Relaxed structures: Ge7Si3

Biaxial strain was applied to Ge7Si3 in the (10-10) plane. Positive strain is tensile. Indices refer to the conventional cell of the ordered crystal (R3m). On the cubic axes of the simpler crystal in which Si and Ge aren't told apart, (10-10) is of the type {211}. The atoms and the rest of the lattice relaxed, so that the only stress is the imposed one.

Ge7Si3 (R3m), relaxed in PBE (GPAW):
{"group": "R3m", "cell": {"a": 4.012, "c": 49.064}, "sites": [["Ge", "3a", 0, 0, 0.0004], ["Ge", "3a", 0, 0, 0.3512], ["Ge", "3a", 0, 0, 0.5482], ["Ge", "3a", 0, 0, 0.5991], ["Ge", "3a", 0, 0, 0.7501], ["Ge", "3a", 0, 0, 0.8011], ["Ge", "3a", 0, 0, 0.9497], ["Si", "3a", 0, 0, 0.1505], ["Si", "3a", 0, 0, 0.1987], ["Si", "3a", 0, 0, 0.4007]]}

Ge7Si3 (R3m), -1.6% biaxial strain in the (10-10) plane, relaxed in PBE (GPAW):
10
Lattice="0.0107 -1.9735 3.5023 0.0005 -3.9484 0.0011 16.0886 1.98 -1.1239" pbc="T T T"
Ge 16.063 -1.968 -1.116
Ge 2.431 0.001 0.001
Ge 9.598 0.004 0.034
Ge 12.068 0.005 0.026
Ge 3.262 -1.973 1.183
Ge 5.726 -1.972 1.176
Si 12.837 -1.969 1.207
Ge 15.238 -1.968 1.204
Si 6.498 -3.945 2.357
Si 8.838 -3.945 2.356

Ge7Si3 (R3m), -0.8% biaxial strain in the (10-10) plane, relaxed in PBE (GPAW):
10
Lattice="0.0056 -1.9895 3.4884 0.0005 -3.9805 0.0011 16.2212 1.9961 -1.1428" pbc="T T T"
Ge 16.197 -1.984 -1.138
Ge 2.448 0.001 0
Ge 9.679 0.004 0.016
Ge 12.163 0.005 0.012
Ge 3.289 -1.989 1.17
Ge 5.768 -1.988 1.167
Si 12.943 -1.985 1.182
Ge 15.357 -1.984 1.18
Si 6.551 -3.977 2.336
Si 8.903 -3.977 2.336

Ge7Si3 (R3m), +0.8% biaxial strain in the (10-10) plane, relaxed in PBE (GPAW):
10
Lattice="-0.0039 -2.0215 3.463 0.0005 -4.0447 0.001 16.486 2.0283 -1.1795" pbc="T T T"
Ge 2.483 0.001 -0.001
Ge 9.839 0.004 -0.018
Ge 12.355 0.005 -0.016
Ge 3.344 -2.021 1.147
Ge 5.854 -2.02 1.149
Si 13.153 -2.017 1.133
Ge 15.597 -2.016 1.134
Si 6.656 -4.042 2.297
Si 9.034 -4.041 2.298
Ge 16.461 0.007 2.28

Ge7Si3 (R3m), +1.6% biaxial strain in the (10-10) plane, relaxed in PBE (GPAW):
10
Lattice="-0.0083 -2.0376 3.4512 0.0005 -4.0768 0.001 16.6183 2.0444 -1.1968" pbc="T T T"
Ge 2.501 0.001 -0.002
Ge 9.919 0.004 -0.034
Ge 12.451 0.005 -0.029
Ge 3.371 -2.037 1.135
Ge 5.898 -2.036 1.14
Si 13.258 -2.033 1.11
Ge 15.716 -2.032 1.113
Ge 16.59 0.007 2.249
Si 6.71 -4.074 2.279
Si 9.1 -4.073 2.28

Ge7Si3 (R3m), +1.6% biaxial strain in the (10-10) plane, other dimensions held, relaxed in PBE (GPAW):
10
Lattice="0.0005 -2.0371 3.4757 0.0005 -4.0768 0.0005 16.6154 2.0442 -1.1624" pbc="T T T"
Ge 2.503 0.001 0.004
Ge 9.917 0.004 -0.007
Ge 12.452 0.005 0.002
Ge 3.372 -2.037 1.154
Ge 5.903 -2.036 1.163
Si 13.26 -2.033 1.152
Ge 15.721 -2.032 1.159
Si 6.715 -4.073 2.313
Si 9.107 -4.072 2.318
Ge 16.594 0.007 2.308
